Relaxed structures: Co4Rh

Hydrostatic pressure was applied to Co4Rh. The atoms and the lattice relaxed at each pressure.

Co4Rh (I4/m), spin-polarized, relaxed in LDA (GPAW):
{"group": "I4/m", "cell": {"a": 5.548, "c": 3.501}, "sites": [["Co", "8h", 0.0966, 0.6951, 0.5], ["Rh", "2a", 0, 0, 0]]}

Co4Rh (I4/m), spin-polarized, relaxed in vdW-DF2 (VASP):
{"group": "I4/m", "cell": {"a": 5.842, "c": 3.684}, "sites": [["Co", "8h", 0.0957, 0.6932, 0.5], ["Rh", "2a", 0, 0, 0]]}

Co4Rh (I4/m), at 4 GPa, spin-polarized, relaxed in PBEsol (VASP):
{"group": "I4/m", "cell": {"a": 5.585, "c": 3.527}, "sites": [["Co", "8h", 0.0964, 0.6946, 0.5], ["Rh", "2a", 0, 0, 0]]}

Co4Rh (I4/m), at 4 GPa, spin-polarized, relaxed in r2SCAN (VASP):
{"group": "I4/m", "cell": {"a": 5.672, "c": 3.556}, "sites": [["Co", "8h", 0.0978, 0.695, 0.5], ["Rh", "2a", 0, 0, 0]]}

Co4Rh (I4/m), at 8 GPa, spin-polarized, relaxed in PBEsol (VASP):
{"group": "I4/m", "cell": {"a": 5.555, "c": 3.507}, "sites": [["Co", "8h", 0.0963, 0.6947, 0.5], ["Rh", "2a", 0, 0, 0]]}

Co4Rh (I4/m), at 8 GPa, spin-polarized, relaxed in r2SCAN (VASP):
{"group": "I4/m", "cell": {"a": 5.639, "c": 3.538}, "sites": [["Co", "8h", 0.0975, 0.6949, 0.5], ["Rh", "2a", 0, 0, 0]]}

Co4Rh (I4/m), at 16 GPa, spin-polarized, relaxed in PBEsol (VASP):
{"group": "I4/m", "cell": {"a": 5.496, "c": 3.471}, "sites": [["Co", "8h", 0.0961, 0.6949, 0.5], ["Rh", "2a", 0, 0, 0]]}

Co4Rh (I4/m), at 16 GPa, spin-polarized, relaxed in LDA (GPAW) (doubtful):
{"group": "I4/m", "cell": {"a": 5.415, "c": 3.415}, "sites": [["Co", "8h", 0.0974, 0.695, 0.5], ["Rh", "2a", 0, 0, 0]]}

Co4Rh (I4/m), at 16 GPa, spin-polarized, relaxed in vdW-DF2 (VASP):
{"group": "I4/m", "cell": {"a": 5.689, "c": 3.595}, "sites": [["Co", "8h", 0.0957, 0.6938, 0.5], ["Rh", "2a", 0, 0, 0]]}

Co4Rh (I4/m), at 16 GPa, spin-polarized, relaxed in r2SCAN (VASP) (doubtful):
{"group": "I4/m", "cell": {"a": 5.576, "c": 3.508}, "sites": [["Co", "8h", 0.0969, 0.6946, 0.5], ["Rh", "2a", 0, 0, 0]]}
